Monoclinic Sn7GeSi6C2 from first principles

This crystal was derived from Ge4Si3C (R3m; itself made from Ge by substitution) by replacing 87.5% of the Ge by Sn in an ordered pattern.

We optimised the atoms and lattice with plane-wave r2SCAN in VASP, keeping the symmetry. For comparison we relaxed it with PBEsol (GPAW) and the machine-learned potential SevenNet-l3i5.

Computing times, on virtual CPUs of a shared Intel Xeon server
Method | k-points | One run
r2SCAN (VASP) | 9×5×3 | not given
r2SCAN (GPAW) | 9×5×3 | 9.2 min on 8 CPUs
PBEsol (GPAW) | 9×5×3 | 3.9 min on 8 CPUs
HSE06 (VASP) | 5×3×2 | not given
SevenNet-l3i5 | n/a | 1.2 s on 1 CPU
One run is the wall time to compute the 16-atom cell from scratch, at fixed geometry with those k-points, plus any analysis of its bands, orbitals and charges, which differs between methods.

The formation energy's elemental references include diamond-cubic C. The density of states is a broadened average over interpolated bands, and can be 20% or more from the value at the Fermi level itself.

The crystal is monoclinic (Pm). Its primitive cell in extended XYZ format, in Å:
16
Lattice="-0.6077 3.4484 2.0216 -0.6133 3.4576 -6.0823 -12.9158 -3.461 2.021" pbc="T T T"
C -11.249 0.398 -4.061
C -11.259 0.391 -0.009
Si -13.109 0.069 -4.058
Si -13.114 0.066 -0.012
Si -3.517 1.757 -4.054
Si -3.572 1.743 -0.004
Si -7.438 3.384 -3.966
Si -6.9 0.026 -2.118
Sn -0.998 2.202 -4.057
Sn -1.019 2.194 -0.005
Sn -4.897 3.877 -4.041
Sn -4.325 0.439 -2.049
Sn -7.488 -1.317 -0.004
Sn -10.251 -1.805 -0.003
Sn -10.791 1.664 -2.039
Ge -8.115 2.134 -2.036

Property | Method and value
Formation energy (eV/atom) | r2SCAN gives 0.379, PBEsol gives 0.374, SevenNet-l3i5 gives 0.395
Volume per atom (Å³) | r2SCAN gives 23.64, PBEsol gives 23.37, SevenNet-l3i5 gives 24.22
Bulk modulus (GPa) | SevenNet-l3i5 gives 56
Density of states within 0.4 eV of E_F (states/eV per atom) | r2SCAN gives 0.10, PBEsol gives 0.15

It has no band gap in r2SCAN.

At 0 K, SevenNet-l3i5 finds no imaginary vibration in a supercell of 32 atoms. In r2SCAN it is unstable against its elements.